Relaxed structures: WMo3Te8

One point defect at a time was put into WMo3Te8: Mo vacancy (site 1 of 2); W-on-Mo antisite (site 2 of 2); Te vacancy (site 2 of 4). The perfect cell has 24 atoms. Its lattice was held, and the atoms relaxed.

A neutral Mo vacancy (site 1 of 2) in WMo3Te8 (Imm2), 24-atom cell, relaxed in rVV10:
23
Lattice="-7.1973 0 0 -3.5986 0 6.2334 -1.7993 14.228 -3.1167" pbc="T T T"
Te -7.197 12.401 -2.081
Te -3.599 12.403 -2.08
Te -5.425 5.333 -1.056
Te -1.773 5.332 -1.054
Te -5.429 8.895 -1.056
Te -1.77 8.896 -1.055
Te -5.397 1.826 1.036
Te -1.8 1.826 1.036
Te -8.997 12.398 1.041
Te -5.397 12.398 1.041
Mo -8.931 7.112 1.077
Mo -5.464 7.112 1.077
W -7.197 0 2.084
W -3.599 0 2.084
Te -7.197 5.236 2.079
Te -3.598 5.335 2.122
Te -3.598 8.899 2.101
Te -7.197 8.989 2.078
Mo -7.197 7.114 4.08
Te -7.197 1.83 4.159
Te -3.598 1.832 4.157
Mo -8.997 0 5.188
Mo -5.398 0 5.188

A neutral W-on-Mo antisite (site 2 of 2) in WMo3Te8 (Imm2), 24-atom cell, relaxed in rVV10:
{"group": "Fmm2", "cell": {"a": 7.198, "b": 28.456, "c": 12.466}, "sites": [["Mo", "4a", 0, 0, 0.1666], ["Mo", "8b", 0.25, 0.25, 0.0833], ["Mo", "8c", 0, 0.25, 0.8333], ["Te", "8c", 0, 0.0641, 0.8333], ["Te", "8c", 0, 0.0643, 0.3331], ["Te", "8c", 0, 0.1859, 0.6666], ["Te", "8c", 0, 0.1859, 0.1666], ["Te", "16e", 0.2497, 0.0643, 0.0834], ["Te", "16e", 0.2499, 0.1859, 0.4166], ["W", "4a", 0, 0, 0.666], ["W", "8d", 0.2491, 0, 0.4169]]}

A neutral Te vacancy (site 2 of 4) in WMo3Te8 (Imm2), 24-atom cell, relaxed in rVV10:
23
Lattice="-7.1973 0 0 -3.5986 0 6.2334 -1.7993 14.228 -3.1167" pbc="T T T"
Te -7.197 12.383 -2.087
Te -3.599 12.384 -2.081
Te -5.432 5.345 -1.019
Te -1.766 5.345 -1.018
Te -5.395 8.947 -1.039
Te -1.802 8.947 -1.04
W -8.995 14.207 -1.032
W -5.399 14.207 -1.033
Te -5.399 1.808 1.038
Te -1.798 1.802 1.035
Te -9.002 12.379 1.043
Te -5.392 12.379 1.043
Mo -9.085 7.131 1.091
Mo -5.31 7.13 1.09
Te -7.198 5.345 2.04
Te -3.599 5.252 2.079
Te -7.197 8.946 2.082
Mo -10.795 14.216 2.071
Mo -7.197 14.206 2.07
Mo -10.796 7.13 4.055
Te -7.195 1.814 4.156
Te -3.601 1.812 4.156
Mo -7.197 7.137 4.156
